Crystal record: La4AsTe3 (R-3m)

The starting structure is a calculated one from the Alexandria database (agm003558819).

Method
We optimised the atoms and lattice with plane-wave r2SCAN in VASP, keeping the symmetry. For comparison we relaxed it with PBEsol (VASP) and the machine-learned potential PET-OMat-S.

Computing times, on virtual CPUs of a shared Intel Xeon server
Method | k-points | One run
r2SCAN (VASP) | 9×9×9 | 2.4 min on 16 CPUs
PBEsol (VASP) | 9×9×9 | 3.4 min on 4 CPUs
OFR2 (VASP) | 9×9×9 | 19 min on 4 CPUs
PET-OMat-S | n/a | under 1 s on 1 CPU
One run is the wall time to compute the 8-atom cell from scratch, at fixed geometry with those k-points, plus any analysis of its bands, orbitals and charges, which differs between methods.

The density of states is a broadened average over interpolated bands, and can be 20% or more from the value at the Fermi level itself. A review of the runs doubts the density of states from r2SCAN (VASP), PBEsol (VASP) and OFR2 (VASP), as the k-mesh, or the interpolation on it, may be too coarse.

Structure
The crystal is trigonal (R-3m). Its primitive cell in JSON:
{"lattice_angstrom": [[4.5038, 0.0, 0.0], [-2.2519, -3.9004, 0.0], [0.0, 2.6003, -15.0402]], "species": ["As", "Te", "Te", "Te", "La", "La", "La", "La"], "fractional": [[0.0, 0.0, 0.0], [0.5, 0.0, 0.5], [0.748, 0.496, 0.244], [0.252, 0.504, 0.756], [0.8751, 0.7501, 0.6252], [0.1249, 0.2499, 0.3748], [0.6306, 0.2611, 0.8917], [0.3694, 0.7389, 0.1083]]}

Stability
At 0 K, PET-OMat-S finds no imaginary vibration in a supercell of 32 atoms.

Properties
Property | r2SCAN | PBEsol | PET-OMat-S
Formation energy (eV/atom) | −1.879 | −1.616 | −1.622
Volume per atom (Å³) | 33.03 | 31.54 | 32.93
Bulk modulus (GPa) | n/a | n/a | 55
Density of states at E_F (states/eV per atom) | 0.52 | 0.52 | n/a

It has no band gap in r2SCAN, and the states at the Fermi level are mainly La d.